Relaxed structures: GaAlCO

Hydrostatic pressure was applied to GaAlCO. The atoms and the lattice relaxed at each pressure.

GaAlCO (P3m1), at 5 GPa, relaxed in PBEsol (VASP):
{"group": "P3m1", "cell": {"a": 3.262, "c": 5.027}, "sites": [["Al", "1b", "1/3", "2/3", 0.4809], ["C", "1a", 0, 0, 0.3914], ["Ga", "1a", 0, 0, 0.0165], ["O", "1b", "1/3", "2/3", 0.8612]]}

GaAlCO (P3m1), at 10 GPa, relaxed in PBEsol (VASP):
{"group": "P3m1", "cell": {"a": 3.235, "c": 4.966}, "sites": [["Al", "1b", "1/3", "2/3", 0.4804], ["C", "1a", 0, 0, 0.3923], ["Ga", "1a", 0, 0, 0.0152], ["O", "1b", "1/3", "2/3", 0.862]]}

GaAlCO (P3m1), at 15 GPa, relaxed in PBEsol (VASP):
{"group": "P3m1", "cell": {"a": 3.212, "c": 4.907}, "sites": [["Al", "1b", "1/3", "2/3", 0.4798], ["C", "1a", 0, 0, 0.3935], ["Ga", "1a", 0, 0, 0.0138], ["O", "1b", "1/3", "2/3", 0.8629]]}

GaAlCO (P3m1), at 20 GPa, relaxed in PBEsol (VASP):
{"group": "P3m1", "cell": {"a": 3.193, "c": 4.846}, "sites": [["Al", "1b", "1/3", "2/3", 0.4791], ["C", "1a", 0, 0, 0.3948], ["Ga", "1a", 0, 0, 0.0121], ["O", "1b", "1/3", "2/3", 0.864]]}
